Relaxed structures: Hg2STe

Films of Hg2STe with (11-20) faces were cut to different thicknesses. Each has the bulk's composition, and bare surfaces. The in-plane lattice was held at the bulk's, and all atoms relaxed.

The (11-20) surface of Hg2STe (P3m1), 4.4 Å film, relaxed in PBEsol (GPAW):
8
Lattice="7.2038 0 0 0 7.5879 0 0 0 15.1904" pbc="T T F"
Te 1.03 6.499 6.061
S 4.662 1.113 6.562
Hg 3.504 6.537 7.218
Hg 7.011 1.026 7.386
Hg 7.011 4.82 7.804
Hg 3.504 2.743 7.972
S 4.662 4.907 8.628
Te 1.03 2.705 9.129

The (11-20) surface of Hg2STe (P3m1), 6.6 Å film, relaxed in PBEsol (GPAW):
12
Lattice="7.2038 0 0 0 7.5879 0 0 0 17.3808" pbc="T T F"
Te 0.964 6.054 6.195
S 4.589 1.363 6.551
Hg 6.964 0.79 6.927
Hg 3.446 6.809 7.008
Te 1.032 2.541 8.69
Hg 3.913 2.614 8.69
S 4.576 5.149 8.69
Hg 7.177 5.192 8.69
Hg 3.446 6.809 10.373
Hg 6.964 0.79 10.454
S 4.589 1.363 10.83
Te 0.964 6.054 11.186

The (11-20) surface of Hg2STe (P3m1), 8.8 Å film, relaxed in PBEsol (GPAW):
16
Lattice="7.2038 0 0 0 7.5879 0 0 0 19.5712" pbc="T T F"
Te 0.986 6.219 6.02
S 4.576 1.247 6.65
Hg 6.981 0.829 7.101
Hg 3.421 6.679 7.16
Hg 7.109 5.124 8.328
Hg 3.801 2.6 8.618
S 4.572 5.08 8.747
Te 0.972 2.573 8.859
Te 0.972 6.367 10.712
S 4.572 1.286 10.824
Hg 3.801 6.394 10.953
Hg 7.109 1.33 11.243
Hg 3.421 2.885 12.411
Hg 6.981 4.623 12.471
S 4.576 5.041 12.922
Te 0.986 2.425 13.551
